Computed properties of MoW5N6 (P-6m2)

This crystal was derived from NbW5N6 (P-6m2; itself made from WN by substitution) by replacing Nb by Mo.

PBE: plane-wave DFT (VASP), gave the structure
SevenNet-l3i5: machine-learned potential, relaxed for itself

Computing times, on virtual CPUs of a shared server
Method | k-points | One run
PBE (VASP) | 12×12×2 | 4.8 min on 1 CPU
SevenNet-l3i5 | n/a | 1.6 s on 1 CPU
One run is the wall time to compute the 12-atom cell from scratch, at fixed geometry with those k-points, plus any analysis of its bands, orbitals and charges, which differs between methods.

The density of states is a broadened average over interpolated bands, and can be 20% or more from the value at the Fermi level itself.

data_MoW5N6
_symmetry_space_group_name_H-M 'P-6m2'
_symmetry_Int_Tables_number 187
_cell_length_a 2.873
_cell_length_b 2.873
_cell_length_c 17.391
_cell_angle_alpha 90
_cell_angle_beta 90
_cell_angle_gamma 120
loop_
_atom_site_label
_atom_site_fract_x
_atom_site_fract_y
_atom_site_fract_z
N1 0.6667 0.3333 0.2508
N2 0.6667 0.3333 0.0844
N3 0.6667 0.3333 0.4135
Mo1 0 0 0.5
W1 0 0 0.1672
W2 0 0 0
W3 0 0 0.334

Property | PBE | SevenNet-l3i5
Formation energy (eV/atom) | −0.131 | −0.159
Volume per atom (Å³) | 10.36 | 10.40
Bulk modulus (GPa) | n/a | 382
Density of states within 0.4 eV of E_F (states/eV per atom) | 0.53 | n/a

It has no band gap in PBE, and the states at the Fermi level are mainly W d and Mo d. Local-orbital PBE in the program SIESTA disagrees on the formation energy, giving −0.344 eV/atom.

At 0 K, SevenNet-l3i5 finds it unstable, with imaginary vibration in a supercell of 48 atoms (down to 123i cm⁻¹).